Relaxed structures: Fe6Co

A uniaxial stress strained Fe6Co along [001]. Positive strain is tensile. Indices refer to the conventional cell of the ordered crystal (C2/m). On the cubic axes of the simpler crystal in which Fe and Co aren't told apart, [001] is of the type <111>. The atoms and the rest of the lattice relaxed, so that the only stress is the imposed one.

Fe6Co (C2/m), -0.5% uniaxial strain along [001], spin-polarized, relaxed in PBE (VASP):
{"group": "C2/m", "cell": {"a": 16.361, "b": 4.025, "c": 2.449, "beta": 95.72}, "sites": [["Co", "2b", 0, 0.5, 0], ["Fe", "4i", 0.071, 0, 0.7169], ["Fe", "4i", 0.1425, 0.5, 0.4236], ["Fe", "4i", 0.2138, 0, 0.1419]]}

Fe6Co (C2/m), -1% uniaxial strain along [001], spin-polarized, relaxed in PBE (VASP):
{"group": "C2/m", "cell": {"a": 16.38, "b": 4.03, "c": 2.437, "beta": 95.68}, "sites": [["Co", "2b", 0, 0.5, 0], ["Fe", "4i", 0.0709, 0, 0.7168], ["Fe", "4i", 0.1425, 0.5, 0.4234], ["Fe", "4i", 0.2138, 0, 0.1417]]}

Fe6Co (C2/m), -1.5% uniaxial strain along [001], spin-polarized, relaxed in PBE (VASP):
{"group": "C2/m", "cell": {"a": 16.398, "b": 4.035, "c": 2.425, "beta": 95.65}, "sites": [["Co", "2b", 0, 0.5, 0], ["Fe", "4i", 0.0709, 0, 0.7168], ["Fe", "4i", 0.1425, 0.5, 0.4233], ["Fe", "4i", 0.2138, 0, 0.1416]]}

Fe6Co (C2/m), -1.5% uniaxial strain along [001], other dimensions held, spin-polarized, relaxed in PBE (VASP):
{"group": "C2/m", "cell": {"a": 16.341, "b": 4.02, "c": 2.425, "beta": 95.67}, "sites": [["Co", "2b", 0, 0.5, 0], ["Fe", "4i", 0.071, 0, 0.7165], ["Fe", "4i", 0.1425, 0.5, 0.4235], ["Fe", "4i", 0.2138, 0, 0.1416]]}
